Monoclinic Ni3Sn3Bi from first principles

This crystal was derived from Ni3Sn3Sb (Cm; itself made from Ni3Sn4 by substitution) by replacing Sb by Bi.

How was it computed?
Structure relaxed by PBE in the program VASP. Relaxed separately: the machine-learned potential SevenNet-0.

Computing times, on virtual CPUs of a shared server
Method | k-points | One run
PBE (VASP) | 9×9×7 | 2.8 min on 6 CPUs
r2SCAN (VASP) | 9×9×7 | 5.6 min on 12 CPUs
SevenNet-0 | n/a | under 1 s on 1 CPU
One run is the wall time to compute the 7-atom cell from scratch, at fixed geometry with those k-points, plus any analysis of its bands, orbitals and charges, which differs between methods.

The density of states is a broadened average over interpolated bands, and can be 20% or more from the value at the Fermi level itself. The properties listed below are for a state with no moment on Ni.

Where are the atoms?
The crystal is monoclinic (Cm). Its primitive cell in extended XYZ format, in Å:
7
Lattice="1.5696 2.0695 -6.0579 1.5696 -2.0695 -6.0579 -5.3424 0 -0.0344" pbc="T T T"
Ni -2.132 0 -12.128
Ni -1.103 0 -2.726
Ni -1.089 0 -9.505
Sn -2.386 0 -5.128
Sn -3.831 0 -2.136
Sn 1.624 0 -10.049
Bi 0.105 0 -6.929

What does the calculation predict?
Property | Method and value
Formation energy (eV/atom) | PBE gives −0.158, SevenNet-0 gives −0.186
Volume per atom (Å³) | PBE gives 19.17, SevenNet-0 gives 19.00
Bulk modulus (GPa) | SevenNet-0 gives 92
Density of states at E_F (states/eV per atom) | PBE gives 0.49

It has no band gap in PBE, and the states at the Fermi level are mainly Ni d. Local-orbital vdW-DF2 in the program SIESTA disagrees on the volume per atom, giving 22.07 Å³.

What is known of its stability?
At 0 K, SevenNet-0 finds no imaginary vibration in a supercell of 56 atoms.